Orthorhombic LaCoCu from first principles

The starting structure is that of CePtZn (P21/c), with Pt replaced by Co, Zn replaced by Cu, and Ce replaced by La.

VASP relaxed the atoms and the lattice in PBE, with PBE PAW potentials (Co, Cu, La), a 520 eV cutoff, Gaussian smearing of 0.1 eV and 4×7×3 k-points along the computed cell's own vectors. The spins are collinear and spin–orbit coupling is left out, so no moment has an orbital part. An atom's moment is the part within a sphere round it, so the atoms' moments needn't add up to the cell's.

Computing times, on virtual CPUs of a shared server
Method | k-points | Work | Runs | Total CPU time
PBE (VASP) | 4×7×3 | 1 cell of 12 atoms, relaxed | 7 | 27 h
A total includes any relaxation, mostly from another method's geometry, and further runs for band edges, spin states, other properties or references, whose cells and meshes can differ.

The PBE formation energy is against the pure elements, each relaxed by the same method, and has no fitted corrections. In a test on known compounds, such values lay typically 0.05 eV per atom from measured enthalpies, and over 0.18 in one case of ten. It doesn't show whether the crystal is stable against other compounds.

The crystal is orthorhombic, Pnma (No. 62), with a = 6.930 Å, b = 3.921 Å, c = 8.112 Å. These and the sites are of the conventional cell, and the computed one has 12 atoms.

Element | Site | Position | Spin moment in PBE (μB)
Co | 4c | 0.2373, 3/4, 0.1258 | 0.00
Cu | 4c | 0.1230, 1/4, 0.9481 | 0.00
La | 4c | 0.0384, 1/4, 0.3161 | 0.00

Property | Method and value
Net spin moment of the 12-atom cell | PBE gives 0.00 μB
Formation energy | PBE gives −0.034 eV/atom
Volume | PBE gives 18.37 Å³ per atom

In PBE the state given has no atom with a moment of 0.1 μB or more, and no gap or one of under 0.1 eV. Its spins started with sizes of 2.5 μB on Co. The crystal was first relaxed from a start with parallel spins, and two other patterns of signs were then tried at that geometry. Both ended with much the same moments as the first. An order that wasn't tried may lie lower. The relaxation kept the symmetry of the atoms and their starting spins. Any distortions of under 0.02 Å were then averaged out.